Computed properties of BiSb3Nb4O16 (P1)

This crystal was derived from BiNbO4 (P-1) by replacing 75% of the Bi by Sb in an ordered pattern. The last r2SCAN run on this cell left a force of 0.07 eV/Å, so it isn't at rest in the electronic state that this run found.

Method
The DFT code relaxed the cell in r2SCAN, with the DFT code's soft PAW datasets, plane waves to 500 eV, Gaussian smearing of 0.02 eV. That geometry also served for the hybrid HSE06.

Computing times, on virtual CPUs of a shared AMD EPYC server
Method | k-points | One run
r2SCAN | 4×3×3 | 2.5 min on 1 CPU
HSE06 | 2×2×2 | 79 s on 1 CPU
One run is the wall time to compute the 24-atom cell from scratch, at fixed geometry with those k-points, plus any analysis of its bands, orbitals and charges, which differs between methods.

Spin-orbit coupling is left out of the properties listed below, though the crystal holds Bi and Sb.

Properties
Property | Method and value
Band gap (eV) | r2SCAN gives 2.74, HSE06 gives 3.50
Formation energy (eV/atom) | r2SCAN gives −2.272
Volume per atom (Å³) | r2SCAN gives 13.99
Mean static permittivity | r2SCAN gives 29.4

In r2SCAN the gap is direct; the valence edge is mainly O p and Sb s; the conduction edge is mainly Nb d.

Stability
At 0 K, r2SCAN finds no imaginary vibration at the zone centre.

Structure
The crystal is triclinic (P1). Its primitive cell in extended XYZ format, in Å:
24
Lattice="5.5327 -0.2946 0.101 -0.0326 7.653 0.0228 0.0716 1.7617 7.9361" pbc="T T T"
O 0.17 7.564 5.255
O 5.307 1.481 2.732
O 0.332 4.731 5.74
O 5.188 4.405 2.357
O 0.389 7.162 1.5
O 5.132 1.974 6.671
O 1.287 6.769 7.605
O 4.241 2.421 0.477
O 1.86 5.967 3.654
O 3.629 3.039 4.41
O 2.337 3.762 1.983
O 3.2 5.335 6.063
O 2.541 2.686 6.769
O 3.008 6.451 1.249
O 2.675 1.18 2.633
O 2.884 7.978 5.415
Nb 1.45 5.421 1.422
Nb 4.173 3.721 6.658
Nb 1.536 6.121 5.451
Nb 4.014 3.001 2.544
Sb 1.204 1.344 1.243
Sb 4.419 7.773 6.821
Sb 1.853 2.044 5.021
Bi 4.033 7.111 3.044